Relaxed structures from a DFT study of interstitial Al in GeTe (R3m)

They can include metastable forms and reference structures, such as a clean host or a free molecule. Learned potentials proposed many of the starting structures, and made any amorphous part.

A periodic cell (AlGe25Te25, charge -3), relaxed in r2SCAN+rVV10:
51
Lattice="0 0 -10.8076 10.4285 6.0209 -3.6025 0 -12.0418 -3.6025" pbc="T T T"
Te 10.379 -3.669 -16.398
Ge 8.379 -4.745 -14.578
Ge 10.405 -1.107 -14.588
Te 1.972 -6.123 -12.872
Te 6.217 -6.095 -12.872
Te 4.16 -2.369 -12.89
Te 8.388 -2.407 -12.866
Te 6.239 1.184 -12.785
Te 8.431 4.772 -12.701
Ge 6.287 -3.495 -11.155
Ge 2.032 -3.344 -11.177
Ge 4.228 -7.414 -11.134
Ge 8.411 0.176 -11.108
Ge 4.225 0.085 -11.021
Ge 2.081 -10.693 -10.871
Ge 8.301 -7.139 -10.917
Ge 6.325 3.64 -10.935
Ge 10.37 3.715 -10.948
Te 4.054 -4.839 -10.125
Te 4.178 2.314 -9.287
Te 2.067 -8.451 -9.167
Te 6.16 -8.435 -9.199
Te 0.003 -4.823 -9.21
Te 8.231 -4.837 -9.19
Te 2.037 -1.262 -9.21
Te 6.192 -1.278 -9.244
Te 8.277 2.364 -9.218
Te 10.308 -1.294 -9.089
Al 4.145 -1.913 -7.658
Ge 4.163 -4.379 -7.622
Ge 10.301 -5.894 -7.386
Ge 6.261 1.35 -7.369
Ge 0.023 -9.574 -7.324
Ge 4.117 -9.507 -7.318
Ge 8.394 -2.303 -7.298
Ge 10.378 1.255 -7.309
Ge 6.211 -5.782 -7.202
Ge 2.145 -5.798 -7.089
Te 4.124 -0.108 -5.662
Te 10.221 3.628 -5.691
Te 0.02 -0.013 -5.561
Te 4.074 -7.341 -5.516
Te 8.259 -0.018 -5.531
Te 1.888 -3.691 -5.332
Te 6.358 -3.66 -5.328
Ge 2.04 -8.392 -3.784
Ge 2.053 -1.04 -3.814
Ge 4.188 -4.742 -3.703
Ge 6.351 -1.107 -3.717
Ge 8.404 2.542 -3.74
Te 2.005 1.152 -2.003

A periodic cell (AlGe25Te25, charge +1), relaxed in r2SCAN+rVV10:
51
Lattice="0 0 -10.8076 10.4285 6.0209 -3.6025 0 -12.0418 -3.6025" pbc="T T T"
Te 10.402 -3.723 -16.566
Te 8.18 -7.269 -15.905
Ge 10.423 -1.353 -14.462
Ge 8.279 -4.843 -14.387
Ge 6.232 -1.306 -14.422
Al 8.358 1.748 -14.389
Te 2.104 -6.061 -12.932
Te 4.22 -2.418 -12.913
Te 8.39 -2.373 -12.853
Te 6.257 1.174 -12.885
Te 6.236 -6.04 -12.836
Ge 4.102 -7.277 -10.914
Ge 2.071 -3.668 -10.901
Ge 6.195 -3.682 -10.894
Ge 4.084 -0.089 -10.818
Ge 8.301 -0.11 -10.826
Ge 6.223 3.525 -10.781
Ge 10.374 3.538 -10.807
Te 8.424 -4.77 -9.394
Te 2.024 -1.227 -9.363
Te 2.107 -8.454 -9.301
Te 0.083 -4.846 -9.317
Te 4.216 -4.831 -9.298
Te 6.265 -1.236 -9.316
Te 4.079 2.324 -9.182
Te 8.345 2.362 -9.249
Ge 8.376 4.797 -7.43
Ge 0.026 -9.671 -7.339
Ge 8.3 -2.585 -7.33
Ge 4.12 -2.491 -7.272
Ge 2.109 1.147 -7.311
Ge 6.194 1.135 -7.324
Ge 10.425 1.094 -7.302
Ge 2.093 -6.156 -7.225
Ge 6.177 -6.069 -7.162
Te 6.239 3.602 -5.845
Te 0.045 -7.257 -5.702
Te 4.192 -7.274 -5.675
Te 2.152 -3.657 -5.678
Te 6.283 -3.618 -5.706
Te 0.027 -0.007 -5.664
Te 4.205 -0.009 -5.713
Te 8.361 0.04 -5.706
Ge 8.483 4.176 -4.063
Ge 2.191 -1.238 -3.839
Ge 4.114 -4.893 -3.661
Ge 4.199 2.338 -3.706
Ge 2.022 -8.554 -3.616
Te 0.205 -2.428 -2.322
Te 2.134 1.178 -2.154
Ge 0.047 -0.036 -0.393

A periodic cell (AlGe25Te25, charge -1), relaxed in r2SCAN+rVV10:
51
Lattice="0 0 -10.8076 10.4285 6.0209 -3.6025 0 -12.0418 -3.6025" pbc="T T T"
Te 10.369 -3.661 -16.366
Ge 6.397 -8.343 -14.623
Ge 8.417 -4.694 -14.626
Ge 10.402 -1.11 -14.649
Te 1.97 -6.112 -12.818
Te 6.216 -6.072 -12.834
Te 4.158 -2.378 -12.826
Te 8.383 -2.389 -12.838
Te 6.22 1.157 -12.705
Te 8.386 4.746 -12.608
Ge 4.274 -7.301 -11.266
Ge 6.287 -3.466 -11.153
Ge 2.051 -3.36 -11.21
Ge 4.259 0.083 -11.099
Ge 8.428 0.128 -11.144
Ge 2.122 -10.664 -10.984
Ge 8.364 -7.099 -11.016
Te 4.057 -4.806 -10.101
Te 6.177 -1.266 -9.166
Te 4.079 2.262 -9.157
Te 2.058 -8.427 -9.093
Te 6.124 -8.43 -9.121
Te 0 -4.839 -9.135
Te 8.183 -4.821 -9.098
Te 2.007 -1.282 -9.115
Te 10.304 -1.288 -9.051
Te 8.236 2.338 -9.135
Te 10.384 5.969 -9.045
Ge 10.362 -5.845 -7.554
Ge 4.159 -4.427 -7.595
Al 4.131 -1.958 -7.616
Ge 0.079 -9.535 -7.468
Ge 6.267 1.338 -7.46
Ge 4.181 -9.438 -7.418
Ge 0.016 -2.348 -7.449
Ge 8.373 -2.299 -7.361
Ge 10.379 1.228 -7.331
Ge 6.25 -5.793 -7.234
Ge 2.125 -5.83 -7.111
Te 1.976 -10.898 -5.567
Te 4.086 -0.153 -5.592
Te 10.176 3.6 -5.642
Te 8.26 -0.022 -5.475
Te 4.048 -7.349 -5.448
Te 1.885 -3.711 -5.294
Te 6.345 -3.653 -5.294
Ge 2.078 -1.093 -3.865
Ge 8.379 2.531 -3.857
Ge 2.024 -8.362 -3.812
Ge 4.202 -4.735 -3.754
Ge 6.363 -1.111 -3.74

A periodic cell (AlGe25Te25, charge -2, atomic moments summing to 0.5 μB), relaxed in r2SCAN+rVV10:
51
Lattice="0 0 -10.8076 10.4285 6.0209 -3.6025 0 -12.0418 -3.6025" pbc="T T T"
Te 10.408 -3.644 -16.51
Ge 10.416 -1.382 -14.653
Ge 8.259 -4.742 -14.38
Al 8.348 1.917 -14.372
Te 2.062 -6.032 -12.906
Te 6.252 -5.986 -12.766
Te 4.2 -2.402 -12.849
Te 8.349 -2.317 -12.806
Te 6.281 1.226 -12.834
Te 8.432 4.774 -11.915
Ge 4.076 -7.338 -10.993
Ge 2.091 -3.716 -10.957
Ge 6.164 -3.678 -11.005
Ge 8.276 -0.106 -10.912
Ge 4.083 -0.167 -10.846
Ge 6.22 3.465 -10.835
Te 6.133 -8.418 -9.49
Te 0.023 -4.807 -9.255
Te 4.107 -4.81 -9.344
Te 8.409 -4.72 -9.344
Te 2.035 -1.232 -9.261
Te 6.243 -1.204 -9.27
Te 0.082 -11.981 -9.172
Te 2.095 -8.406 -9.25
Te 8.308 2.329 -9.166
Te 4.085 2.356 -9.178
Ge 6.257 -6.242 -7.555
Ge 0.051 -9.699 -7.377
Ge 8.366 -2.573 -7.408
Ge 6.149 1.087 -7.433
Ge 8.323 4.736 -7.425
Ge 2.168 -6.166 -7.315
Ge 4.149 -2.56 -7.329
Ge 2.093 1.096 -7.336
Ge 0.017 -2.694 -7.202
Te 2.153 -10.797 -5.753
Te 4.266 -7.249 -5.695
Te 4.202 -0.011 -5.711
Te 0.044 -7.207 -5.617
Te 6.343 -3.658 -5.632
Te 8.352 0.103 -5.589
Te 2.291 -3.654 -5.546
Ge 10.401 5.799 -4.053
Ge 2.136 -1.258 -3.851
Ge 4.194 -4.932 -3.818
Ge 4.135 2.291 -3.814
Ge 2.012 -8.517 -3.743
Ge 0.003 -4.985 -3.727
Ge 6.23 -1.373 -3.732
Ge 8.338 4.396 -3.628
Te 0.157 -2.356 -2.286

A periodic cell (AlGe25Te25, atomic moments summing to 0.6 μB), relaxed in r2SCAN+rVV10:
51
Lattice="0 0 -10.8076 10.4285 6.0209 -3.6025 0 -12.0418 -3.6025" pbc="T T T"
Ge 8.332 -4.952 -14.456
Ge 2.179 -8.471 -14.424
Ge 6.282 -1.267 -14.435
Te 0.018 -9.579 -12.972
Te 8.428 -2.407 -12.951
Te 6.301 1.233 -12.957
Te 6.266 -6.129 -12.938
Te 4.134 -2.432 -12.928
Te 8.418 4.836 -12.85
Te 2.111 -6.032 -12.796
Ge 6.452 -3.685 -11.119
Ge 8.494 0.007 -11.129
Ge 4.032 0.063 -10.98
Ge 0.169 -7.151 -10.918
Ge 2.195 -3.626 -10.875
Ge 6.276 3.493 -10.85
Ge 4.238 -7.21 -10.81
Ge 0.065 -0.093 -10.784
Ge 10.413 3.536 -10.758
Te 6.3 -1.181 -9.979
Te 8.407 -4.749 -9.364
Te 2.149 -8.378 -9.262
Te 0.099 -4.754 -9.322
Te 4.256 -4.743 -9.261
Te 2.172 -1.166 -9.272
Te 4.219 2.391 -9.285
Te 8.348 2.358 -9.271
Te 6.331 -8.364 -9.243
Al 8.905 -2.636 -7.725
Ge 2.336 -5.966 -7.42
Ge 6.721 -1.546 -7.448
Ge 0.072 -9.619 -7.347
Ge 8.364 4.641 -7.264
Ge 6.317 -6.093 -7.219
Ge 2.113 1.121 -7.183
Ge 4.3 -2.464 -7.062
Ge 6.296 1.013 -7.064
Te 2.093 -10.787 -5.748
Te 0.012 -7.184 -5.735
Te 4.226 -7.208 -5.733
Te 0.025 0 -5.684
Te 2.037 -3.658 -5.575
Te 4.103 0.013 -5.559
Te 8.438 0.116 -5.474
Te 6.164 -3.746 -5.426
Ge 4.228 -4.858 -3.688
Ge 2.076 -1.29 -3.663
Ge 8.403 2.37 -3.708
Ge 0.086 -4.844 -3.595
Ge 4.176 2.388 -3.638
Te 0.02 -2.408 -2.048

A periodic cell (AlGe50Te50, charge +3), relaxed in r2SCAN+rVV10:
101
Lattice="10.4285 -6.0209 -7.205 0 12.0418 -7.205 10.4285 6.0209 7.205" pbc="T T T"
Ge 10.453 3.527 -10.875
Ge 12.537 7.172 -10.857
Ge 8.35 7.244 -10.775
Te 16.665 9.661 -9.564
Te 10.425 -1.157 -9.379
Te 8.348 2.453 -9.404
Te 12.519 2.455 -9.379
Te 6.252 6.08 -9.376
Te 10.442 6.08 -9.378
Te 14.615 6.067 -9.396
Te 4.177 9.731 -9.36
Te 12.515 9.727 -9.363
Te 8.348 9.741 -9.317
Al 18.769 10.782 -8.325
Ge 10.412 1.142 -7.254
Ge 8.351 4.713 -7.267
Ge 6.246 8.295 -7.281
Ge 10.448 8.299 -7.278
Ge 14.602 8.358 -7.314
Ge 8.352 11.876 -7.273
Ge 12.522 4.75 -7.25
Ge 4.209 11.997 -7.241
Ge 12.495 11.998 -7.243
Te 8.347 0.064 -5.767
Te 12.519 0.073 -5.77
Te 6.259 3.659 -5.777
Te 10.438 3.658 -5.781
Te 14.613 3.663 -5.766
Te 8.344 7.244 -5.793
Te 4.148 7.271 -5.804
Te 12.542 7.273 -5.798
Te 16.695 7.276 -5.838
Te 6.264 10.858 -5.784
Te 10.431 10.861 -5.782
Te 10.458 -3.482 -5.736
Te 2.137 10.912 -5.74
Te 14.557 10.915 -5.734
Te 18.775 11.062 -5.673
Ge 14.506 -1.163 -3.709
Ge 16.633 2.342 -3.668
Ge 6.272 5.949 -3.661
Ge 10.431 5.948 -3.659
Ge 18.78 5.937 -3.662
Ge 4.178 9.545 -3.651
Ge 8.35 9.455 -3.693
Ge 16.679 9.543 -3.671
Ge 6.276 13.06 -3.745
Ge 10.433 13.069 -3.741
Ge 6.256 -1.194 -3.584
Ge 10.44 -1.2 -3.589
Ge 4.195 2.387 -3.627
Ge 8.351 2.382 -3.632
Ge 12.506 2.387 -3.623
Ge 2.082 5.952 -3.649
Ge 14.624 5.951 -3.645
Ge 12.526 9.545 -3.647
Ge 14.596 13.2 -3.647
Te 10.451 15.687 -2.357
Te 18.777 1.298 -2.166
Te 4.164 4.885 -2.182
Te 8.346 4.887 -2.178
Te 12.531 4.885 -2.179
Te 16.701 4.863 -2.172
Te 6.263 8.459 -2.18
Te 10.432 8.459 -2.176
Te 14.606 8.472 -2.174
Te 8.351 12.056 -2.201
Te 12.509 12.089 -2.191
Te 2.099 1.271 -2.146
Te 6.259 1.306 -2.14
Te 10.435 1.3 -2.141
Te 14.599 1.273 -2.149
Ge 8.347 14.143 -0.174
Ge 6.234 3.567 -0.062
Ge 10.469 3.568 -0.061
Ge 4.154 7.191 -0.052
Ge 8.355 7.195 -0.06
Ge 12.547 7.192 -0.051
Ge 6.259 10.733 -0.061
Ge 10.443 10.741 -0.058
Ge 12.521 14.382 -0.116
Ge 2.116 3.608 -0.038
Ge 14.588 3.609 -0.035
Ge 18.782 3.576 -0.046
Ge 16.714 7.165 -0.044
Ge 14.61 10.767 -0.044
Ge 0.18 0.136 0.069
Ge 16.519 0.14 0.078
Te 8.345 2.433 1.368
Te 4.176 2.496 1.436
Te 12.521 2.498 1.439
Te 6.26 6.108 1.416
Te 10.443 6.101 1.417
Te 14.605 6.093 1.435
Te 8.349 9.688 1.422
Te 12.512 9.684 1.439
Te 10.424 13.303 1.362
Te 16.668 2.544 1.476
Ge 8.342 4.644 3.119
Ge 12.619 4.857 3.5
Ge 10.504 8.363 3.535

A periodic cell (AlGe50Te50, charge +1), relaxed in r2SCAN+rVV10:
101
Lattice="10.4285 -6.0209 -7.205 0 12.0418 -7.205 10.4285 6.0209 7.205" pbc="T T T"
Ge 12.565 7.159 -10.859
Ge 10.421 3.537 -10.85
Ge 8.335 7.098 -10.839
Te 10.41 -1.095 -9.456
Te 8.343 2.423 -9.387
Te 12.522 2.466 -9.378
Te 10.445 6.062 -9.373
Te 14.594 6.08 -9.376
Te 12.537 9.717 -9.364
Te 16.704 9.688 -9.401
Te 6.271 6.041 -9.33
Te 4.153 9.67 -9.331
Te 8.361 9.666 -9.348
Ge 8.376 4.732 -7.268
Ge 12.505 4.768 -7.287
Ge 10.425 8.361 -7.286
Ge 14.596 8.382 -7.292
Ge 8.371 11.898 -7.275
Ge 10.449 1.183 -7.211
Ge 6.316 8.35 -7.25
Ge 4.197 11.97 -7.249
Ge 12.53 11.973 -7.233
Ge 16.692 11.969 -7.231
Ge 6.237 1.171 -7.069
Te 10.447 -3.53 -5.874
Te 12.538 0.069 -5.767
Te 10.449 3.684 -5.761
Te 14.583 3.692 -5.815
Te 4.172 7.274 -5.765
Te 8.361 7.27 -5.777
Te 12.504 7.302 -5.808
Te 16.692 7.314 -5.825
Te 2.098 10.902 -5.77
Te 6.272 10.877 -5.777
Te 10.441 10.864 -5.777
Te 14.607 10.883 -5.768
Te 18.788 10.891 -5.782
Te 6.273 3.72 -5.727
Te 8.391 0.196 -5.59
Ge 18.9 6.008 -3.959
Ge 16.681 2.291 -3.783
Ge 2.284 6.008 -3.757
Ge 14.44 6.027 -3.834
Ge 6.277 13.167 -3.651
Ge 10.498 13.152 -3.654
Ge 6.259 -1.325 -3.6
Ge 10.444 -1.231 -3.628
Ge 14.621 -1.21 -3.636
Ge 4.209 2.361 -3.615
Ge 8.364 2.38 -3.567
Ge 12.558 2.361 -3.641
Ge 6.336 6.006 -3.628
Ge 10.478 5.966 -3.606
Ge 16.715 9.538 -3.641
Ge 4.177 9.582 -3.642
Ge 8.371 9.579 -3.64
Ge 12.557 9.581 -3.611
Ge 14.669 13.173 -3.648
Te 16.712 4.932 -2.769
Te 2.096 1.271 -2.183
Te 14.642 1.328 -2.151
Te 18.796 1.266 -2.249
Te 4.216 4.917 -2.177
Te 12.552 4.882 -2.152
Te 6.266 8.513 -2.168
Te 10.446 8.494 -2.153
Te 14.623 8.457 -2.16
Te 8.34 12.093 -2.165
Te 10.416 15.667 -2.182
Te 6.266 1.262 -2.139
Te 10.467 1.279 -2.13
Te 8.37 4.923 -2.115
Te 12.522 12.077 -2.12
Al 19.377 3.337 -0.647
Ge 6.29 3.513 -0.052
Ge 2.187 3.558 -0.084
Ge 17.263 4.498 -0.149
Ge 4.171 7.17 -0.079
Ge 8.373 7.151 -0.072
Ge 6.291 10.803 -0.073
Ge 10.513 10.81 -0.131
Ge 14.637 10.752 -0.052
Ge 8.381 14.397 -0.108
Ge 12.569 14.394 -0.087
Ge 10.463 17.965 -0.066
Ge 10.48 3.495 -0.012
Ge 12.534 7.159 -0.021
Ge 14.729 3.613 0.167
Te 8.352 2.427 1.444
Te 4.187 2.47 1.449
Te 6.263 6.063 1.367
Te 10.434 6.08 1.443
Te 8.39 9.735 1.364
Te 12.522 9.708 1.435
Te 10.461 13.323 1.372
Te 12.48 2.431 1.532
Te 14.535 6.129 1.595
Te 16.622 2.342 1.691
Ge 8.378 4.578 3.438
Ge 10.514 8.337 3.437
Ge 12.529 4.716 3.554

A periodic cell (AlGe50Te50, charge -1), relaxed in r2SCAN+rVV10:
101
Lattice="10.4285 -6.0209 -7.205 0 12.0418 -7.205 10.4285 6.0209 7.205" pbc="T T T"
Ge 10.427 6.042 -14.335
Ge 10.409 3.585 -10.823
Ge 8.403 7.137 -10.766
Ge 12.514 7.164 -10.802
Te 10.381 -1.02 -9.628
Te 8.314 2.461 -9.413
Te 12.482 2.455 -9.358
Te 16.658 9.728 -9.37
Te 14.6 6.061 -9.293
Te 4.103 9.662 -9.328
Te 8.303 9.652 -9.252
Te 12.496 9.693 -9.311
Te 6.186 6.03 -9.199
Te 10.436 6.034 -9.235
Al 9.682 -2.94 -7.707
Ge 8.363 4.753 -7.265
Ge 6.281 8.341 -7.26
Ge 14.551 8.389 -7.263
Ge 10.393 1.139 -7.247
Ge 14.487 1.092 -7.228
Ge 6.215 1.284 -7.201
Ge 12.481 4.74 -7.245
Ge 10.374 8.343 -7.221
Ge 4.143 12.031 -7.211
Ge 8.32 11.972 -7.206
Ge 12.492 12.001 -7.198
Ge 16.675 11.991 -7.195
Te 12.397 -0.031 -5.787
Te 14.564 3.649 -5.77
Te 4.156 7.289 -5.761
Te 12.484 7.285 -5.756
Te 16.674 7.324 -5.819
Te 14.578 10.884 -5.757
Te 8.244 0.094 -5.738
Te 10.409 3.638 -5.743
Te 6.234 3.701 -5.746
Te 8.297 7.247 -5.726
Te 2.073 10.903 -5.733
Te 6.21 10.904 -5.743
Te 10.405 10.89 -5.741
Te 18.755 10.878 -5.741
Te 10.292 -3.724 -5.252
Ge 18.769 6.072 -4.031
Ge 16.693 2.402 -3.753
Ge 2.196 6.004 -3.817
Ge 14.477 6 -3.781
Ge 12.518 2.307 -3.65
Ge 4.23 2.378 -3.693
Ge 6.203 13.192 -3.662
Ge 10.463 13.228 -3.691
Ge 6.234 -1.325 -3.554
Ge 10.407 -1.303 -3.583
Ge 14.579 -1.205 -3.622
Ge 10.441 5.92 -3.606
Ge 6.232 5.953 -3.618
Ge 4.139 9.607 -3.59
Ge 8.297 9.576 -3.608
Ge 12.469 9.597 -3.599
Ge 16.672 9.616 -3.617
Ge 8.323 2.366 -3.54
Ge 14.619 13.16 -3.544
Te 16.763 5.012 -2.54
Te 2.087 1.295 -2.294
Te 18.8 1.311 -2.261
Te 14.635 1.305 -2.17
Te 12.527 4.847 -2.155
Te 4.084 4.858 -2.161
Te 14.559 8.473 -2.177
Te 8.284 12.117 -2.193
Te 10.408 15.731 -2.158
Te 6.22 1.257 -2.12
Te 10.421 1.271 -2.101
Te 8.309 4.874 -2.124
Te 6.217 8.467 -2.137
Te 10.386 8.466 -2.141
Te 12.409 12.073 -2.074
Ge 1.906 3.487 -0.459
Ge 17.736 3.974 -0.066
Ge 6.21 10.8 -0.092
Ge 10.477 10.822 -0.122
Ge 14.671 10.848 -0.116
Ge 8.346 14.416 -0.129
Ge 12.539 14.412 -0.077
Ge 6.149 3.526 -0.014
Ge 10.446 3.494 0.008
Ge 12.54 7.14 -0.05
Ge 8.3 7.152 -0.034
Ge 15.056 3.612 0.102
Te 3.966 2.482 1.363
Te 6.18 6.059 1.425
Te 10.415 6.08 1.423
Te 8.309 9.721 1.378
Te 12.495 9.705 1.406
Te 10.413 13.347 1.366
Te 8.286 2.47 1.463
Te 12.505 2.457 1.505
Te 14.614 6.091 1.491
Te 16.627 2.267 1.878
Ge 10.501 8.418 3.327
Ge 8.35 4.725 3.522
Ge 12.497 4.666 3.488

A periodic cell (AlGe50Te50, charge -2, atomic moments summing to 0.5 μB), relaxed in r2SCAN+rVV10:
101
Lattice="10.4285 -6.0209 -7.205 0 12.0418 -7.205 10.4285 6.0209 7.205" pbc="T T T"
Ge 10.422 3.523 -10.794
Ge 12.478 7.152 -10.833
Ge 8.345 7.288 -10.646
Te 16.54 9.766 -9.602
Te 10.434 -1.14 -9.366
Te 14.587 6.078 -9.379
Te 4.186 9.704 -9.396
Te 12.497 9.698 -9.395
Te 8.333 2.435 -9.246
Te 12.613 2.423 -9.217
Te 6.206 6.11 -9.219
Te 10.473 6.107 -9.217
Te 8.345 9.848 -9.228
Ge 10.394 1.14 -7.282
Ge 8.341 4.699 -7.263
Ge 12.502 4.736 -7.269
Ge 14.598 8.39 -7.279
Ge 18.771 10.51 -7.297
Ge 12.581 11.952 -7.262
Ge 12.417 -2.506 -7.236
Ge 6.236 8.36 -7.225
Ge 10.444 8.361 -7.228
Ge 4.095 11.954 -7.248
Ge 8.34 12.033 -7.209
Te 10.367 -3.628 -5.76
Te 8.337 0.064 -5.769
Te 12.47 0.062 -5.788
Te 6.25 3.673 -5.764
Te 10.429 3.675 -5.762
Te 4.141 7.292 -5.766
Te 12.538 7.295 -5.766
Te 1.962 10.883 -5.832
Te 14.715 10.889 -5.846
Te 14.598 3.677 -5.742
Te 8.341 7.317 -5.725
Te 16.674 7.31 -5.748
Te 10.453 10.944 -5.744
Te 6.222 10.951 -5.742
Te 18.775 10.911 -4.804
Ge 14.468 -1.211 -3.826
Ge 8.342 9.51 -3.76
Ge 10.389 -1.29 -3.655
Ge 4.191 2.343 -3.706
Ge 12.492 2.344 -3.707
Ge 16.632 2.371 -3.739
Ge 6.204 13.172 -3.693
Ge 10.477 13.17 -3.692
Ge 6.302 -1.285 -3.648
Ge 8.339 2.326 -3.644
Ge 6.243 5.935 -3.634
Ge 10.44 5.937 -3.644
Ge 2.112 5.963 -3.595
Ge 14.572 5.956 -3.608
Ge 18.771 5.951 -3.633
Ge 4.15 9.539 -3.634
Ge 12.537 9.546 -3.637
Ge 16.684 9.554 -3.603
Ge 14.634 13.179 -3.628
Te 10.563 15.785 -2.4
Te 18.77 1.352 -2.27
Te 2.114 1.279 -2.229
Te 6.25 1.277 -2.169
Te 10.433 1.272 -2.173
Te 14.563 1.279 -2.231
Te 8.339 4.866 -2.164
Te 16.675 4.882 -2.167
Te 6.277 8.498 -2.198
Te 10.407 8.502 -2.203
Te 12.524 12.1 -2.174
Te 4.179 4.853 -2.141
Te 12.503 4.854 -2.148
Te 8.336 12.257 -2.092
Te 14.501 8.442 -2.021
Ge 16.682 -0.176 -0.452
Ge 4.074 7.181 -0.113
Ge 12.604 7.181 -0.108
Ge 16.712 7.165 -0.082
Ge 6.232 10.75 -0.058
Ge 14.611 10.742 -0.073
Ge 10.447 10.752 -0.059
Ge 12.509 14.404 -0.067
Ge 14.697 3.515 -0.037
Ge 18.772 3.532 -0.02
Ge 6.237 3.568 -0.031
Ge 10.456 3.558 -0.034
Ge 8.343 7.144 -0.04
Al 8.339 14.064 -0.033
Te 16.742 2.39 1.436
Te 4.116 2.47 1.431
Te 12.566 2.466 1.426
Te 6.253 6.098 1.436
Te 10.431 6.098 1.433
Te 14.636 6.085 1.417
Te 8.338 9.707 1.417
Te 8.34 2.529 1.461
Te 12.509 9.699 1.462
Te 10.432 13.324 1.461
Ge 8.331 4.841 3.39
Ge 12.64 4.806 3.379
Ge 10.486 8.387 3.464
Ge 10.437 5.84 6.756

A periodic cell (AlGe50Te50, atomic moments summing to 0.6 μB), relaxed in r2SCAN+rVV10:
101
Lattice="10.4285 -6.0209 -7.205 0 12.0418 -7.205 10.4285 6.0209 7.205" pbc="T T T"
Ge 10.428 3.535 -10.789
Ge 12.489 7.178 -10.815
Ge 8.347 7.257 -10.693
Te 16.549 9.75 -9.567
Te 10.43 -1.115 -9.365
Te 14.584 6.099 -9.361
Te 4.186 9.711 -9.366
Te 12.492 9.715 -9.374
Te 8.341 2.455 -9.266
Te 10.459 6.103 -9.253
Te 12.6 2.45 -9.236
Te 6.217 6.103 -9.249
Te 8.339 9.812 -9.238
Ge 18.756 10.535 -7.457
Ge 10.394 1.147 -7.259
Ge 14.603 8.406 -7.269
Ge 8.349 4.714 -7.227
Ge 12.516 4.759 -7.234
Ge 6.246 8.378 -7.207
Ge 10.451 8.377 -7.214
Ge 4.132 11.97 -7.245
Ge 8.343 12.011 -7.212
Ge 12.548 11.98 -7.234
Te 10.377 -3.613 -5.785
Te 8.336 0.052 -5.76
Te 12.469 0.077 -5.768
Te 4.142 7.308 -5.753
Te 12.537 7.309 -5.756
Te 16.672 7.317 -5.751
Te 1.994 10.903 -5.805
Te 14.675 10.908 -5.793
Te 6.252 3.675 -5.739
Te 10.43 3.675 -5.74
Te 14.601 3.695 -5.732
Te 8.344 7.308 -5.71
Te 6.225 10.938 -5.743
Te 10.443 10.939 -5.738
Te 18.772 10.877 -4.928
Ge 14.485 -1.22 -3.791
Ge 4.189 2.365 -3.658
Ge 12.497 2.366 -3.651
Ge 16.656 2.399 -3.71
Ge 8.35 9.482 -3.743
Ge 6.217 13.213 -3.663
Ge 10.475 13.209 -3.665
Ge 6.296 -1.251 -3.607
Ge 10.391 -1.255 -3.614
Ge 8.341 2.339 -3.628
Ge 6.258 5.941 -3.621
Ge 10.436 5.941 -3.621
Ge 2.129 5.994 -3.583
Ge 14.563 5.989 -3.586
Ge 18.774 5.987 -3.626
Ge 4.167 9.573 -3.616
Ge 12.525 9.576 -3.612
Ge 16.692 9.565 -3.579
Ge 14.635 13.191 -3.609
Te 10.558 15.772 -2.359
Te 18.765 1.346 -2.271
Te 2.08 1.292 -2.194
Te 14.596 1.286 -2.192
Te 16.675 4.906 -2.159
Te 6.273 8.499 -2.184
Te 10.407 8.496 -2.18
Te 12.523 12.119 -2.154
Te 6.24 1.278 -2.148
Te 10.432 1.276 -2.148
Te 4.178 4.874 -2.125
Te 8.338 4.869 -2.142
Te 12.502 4.873 -2.121
Te 8.336 12.256 -2.093
Te 14.508 8.47 -2.029
Ge 16.594 -0.04 -0.286
Ge 18.773 3.539 -0.058
Ge 4.096 7.2 -0.063
Ge 12.592 7.204 -0.063
Ge 16.721 7.17 -0.053
Ge 12.518 14.425 -0.061
Ge 2.02 3.549 -0.037
Ge 14.664 3.545 -0.041
Ge 6.235 3.586 0.004
Ge 10.453 3.584 0
Ge 8.347 7.183 -0.03
Ge 6.235 10.774 -0.046
Ge 10.451 10.773 -0.045
Ge 14.606 10.777 -0.029
Al 8.34 14.062 -0.035
Te 16.727 2.407 1.418
Te 4.113 2.484 1.446
Te 12.557 2.485 1.447
Te 6.255 6.114 1.449
Te 10.421 6.113 1.45
Te 14.637 6.095 1.433
Te 8.336 9.724 1.433
Te 8.337 2.514 1.468
Te 12.502 9.719 1.474
Te 10.432 13.336 1.451
Ge 8.344 4.823 3.413
Ge 12.635 4.801 3.426
Ge 10.456 8.422 3.49
Ge 10.505 5.964 6.898
